Crystal record: Ga4AlBN6 (Cm)

The starting structure is that of GaN (P6_3mc), with 1/6 of the Ga replaced by B and 1/6 of the Ga replaced by Al in one ordered arrangement.

Structure relaxed by PBEsol in the program VASP. Also run on that structure: the hybrid HSE06@PBE (GPAW). Relaxed separately: the machine-learned potential MACE-MPA-0.

Computing times, on virtual CPUs of a shared server
Method | k-points | One run
PBEsol (VASP) | 8×8×4 | not given
HSE06@PBE (GPAW) | 4×4×2 | 4.9 min on 2 CPUs
MACE-MPA-0 | n/a | under 1 s on 1 CPU
One run is the wall time to compute the 12-atom cell from scratch, at fixed geometry with those k-points, plus any analysis of its bands, orbitals and charges, which differs between methods.

A machine-learned potential finds that this structure, once disturbed, distorts and gains at least 44 meV per atom.

Property | Method and value
Band gap (eV) | PBEsol gives 2.49, HSE06@PBE gives 3.83
Formation energy (eV/atom) | PBEsol gives −0.741, MACE-MPA-0 gives −0.636
Volume per atom (Å³) | PBEsol gives 10.24, MACE-MPA-0 gives 10.46
Harmonic-mean electron mass (m_e) | PBEsol gives 0.260
Harmonic-mean hole mass (m_e) | PBEsol gives 0.57

In PBEsol the gap is direct; the valence edge is mainly N p; the conduction edge is mainly N s and Ga s.

At 0 K, MACE-MPA-0 finds it unstable, with imaginary vibration at the zone centre (down to 280i cm⁻¹).

data_Ga4AlBN6
_symmetry_space_group_name_H-M 'Cm'
_symmetry_Int_Tables_number 8
_cell_length_a 11.399
_cell_length_b 3.075
_cell_length_c 7.259
_cell_angle_alpha 90
_cell_angle_beta 105.08
_cell_angle_gamma 90
loop_
_atom_site_label
_atom_site_fract_x
_atom_site_fract_y
_atom_site_fract_z
B1 0.7874 0 0.5621
N1 0.2017 0 0.4954
N2 0.5684 0 0.7601
N3 0.5138 0 0.161
N4 0.8894 0 0.4514
N5 0.8381 0 0.7838
N6 0.2337 0 0.0946
Al1 0.1141 0 0.2301
Ga1 0.0606 0 0.606
Ga2 0.3821 0 0.2899
Ga3 0.7216 0 0.9358
Ga4 0.4393 0 0.8798